Trigonal RbLi2As from first principles

This crystal was modelled from RbLi2Sb (R3m) by replacing Sb by As.

We optimised the atoms and lattice with plane-wave PBEsol in VASP, keeping the symmetry. We then ran the hybrid HSE06 (VASP) on the result.

Computing times, on virtual CPUs of a shared Intel Xeon server
Method | k-points | One run
PBEsol (VASP) | 9×9×9 | 70 s on 1 CPU
r2SCAN (VASP) | 9×9×9 | 4.3 min on 1 CPU
LC-ωPBE (VASP) | 5×5×5 | 2.5 min on 6 CPUs
HSE06 (VASP) | 8×8×8 | 4.5 min on 12 CPUs
One run is the wall time to compute the 4-atom cell from scratch, at fixed geometry with those k-points, plus any analysis of its bands, orbitals and charges, which differs between methods. HSE06 (VASP) takes its exact exchange from every second k-point along each axis.

For the thermal conductivity, force constants were fitted to randomly displaced supercells, with k-meshes of their own, for the phonons' Boltzmann equation with three-phonon, four-phonon and isotope scattering. The crystal is perfect, ordered and at its 0 K volume, and conduction and scattering by electrons are left out. With PBEsol, half of about 90 measured crystals came within a fifth and nine in ten within a factor of 1.7, not counting the softest and most anharmonic, for which no value is given. Heat that tunnels between modes is added, by Wigner's formula. A random alloy can conduct several times less than an ordered one, and tens of times less if its masses differ widely. A learned potential lacks long-range dipole forces, and is typically 10 to 25% from DFT.

data_RbLi2As
_symmetry_space_group_name_H-M 'R3m'
_symmetry_Int_Tables_number 160
_cell_length_a 4.474
_cell_length_b 4.474
_cell_length_c 18.423
_cell_angle_alpha 90
_cell_angle_beta 90
_cell_angle_gamma 120
loop_
_atom_site_label
_atom_site_fract_x
_atom_site_fract_y
_atom_site_fract_z
Li1 0 0 0.1693
Li2 0 0 0.4803
Rb1 0 0 0.9996
As1 0 0 0.8108

Band gap (eV): PBEsol gives 0.12, HSE06 gives 0.78
Formation energy (eV/atom): PBEsol gives −0.555
Volume per atom (Å³): PBEsol gives 26.61
Mean lattice thermal conductivity at 300 K (W/(m K)): PBEsol gives 2.13

LC-ωPBE typically makes a semiconductor's gap 4.5 eV too wide. The hybrid LC-ωPBE in the program VASP disagrees on the band gap, giving 4.78 eV. The machine-learned potential PET-OMat-S disagrees on the mean lattice thermal conductivity at 300 K, giving 1.46 W/(m K). r2SCAN-L in the program VASP has no result, as its relaxation didn't settle in 14 steps.

At 0 K, PBEsol finds no imaginary vibration at the zone centre, though the machine-learned potential PET-OMat-S finds almost no stiffness against one strain.